Tetragonal Ag5SbO4S from first principles

Ag5SbO4S was modelled from Ag5PO4Se (P4/nmm) by replacing P by Sb, then replacing Se by S.

r2SCAN: meta-GGA DFT (VASP), gave the structure
HSE06: hybrid DFT (VASP), at the r2SCAN geometry
PBEsol: plane-wave DFT (VASP), relaxed for itself

Computing times, on virtual CPUs of a shared Intel Xeon server
Method | k-points | One run
r2SCAN (VASP) | 5×5×5 | 3.2 min on 6 CPUs
PBEsol (VASP) | 5×5×5 | 5.2 min on 2 CPUs
TM (VASP) | 5×5×5 | 7 min on 2 CPUs
revTPSS (VASP) | 5×5×5 | 12 min on 2 CPUs
HSE06 (VASP) | 3×3×3 | 24 min on 16 CPUs
One run is the wall time to compute the 22-atom cell from scratch, at fixed geometry with those k-points, plus any analysis of its bands, orbitals and charges, which differs between methods.

Spin-orbit coupling is left out of the properties listed below, though the crystal holds Sb. The formation energy's elemental references include the S8 molecule. The density of states is a broadened average over interpolated bands, and can be 20% or more from the value at the Fermi level itself.

The crystal is tetragonal (P4/nmm). Its primitive cell in extended XYZ format, in Å:
22
Lattice="7.2117 0 0 0 7.2117 0 0 0 7.1801" pbc="T T T"
O 3.606 2.08 6.056
O 0 1.526 1.124
O 1.526 0 6.056
O 2.08 3.606 1.124
O 3.606 5.132 6.056
O 0 5.686 1.124
O 5.686 0 6.056
O 5.132 3.606 1.124
Sb 0 0 0
Sb 3.606 3.606 0
S 3.606 0 3.385
S 0 3.606 3.795
Ag 3.606 0 0.105
Ag 0 3.606 7.076
Ag 2.095 5.701 2.191
Ag 1.51 5.116 4.989
Ag 5.116 5.701 2.191
Ag 5.701 5.116 4.989
Ag 5.116 1.51 2.191
Ag 5.701 2.095 4.989
Ag 2.095 1.51 2.191
Ag 1.51 2.095 4.989

At 0 K, the machine-learned potential SevenNet-l3i5 finds no imaginary vibration at the zone centre.

Band gap (eV): r2SCAN gives 0.15, HSE06 gives 0.95, PBEsol gives 0.00
Formation energy (eV/atom): r2SCAN gives −0.529, PBEsol gives −0.426
Volume per atom (Å³): r2SCAN gives 16.97, PBEsol gives 16.35
Density of states within 0.4 eV of E_F (states/eV per atom): PBEsol gives 0.14

In Quantum ESPRESSO, PBEsol gives a formation energy of −0.384 eV/atom (while in VASP it gives −0.426 eV/atom).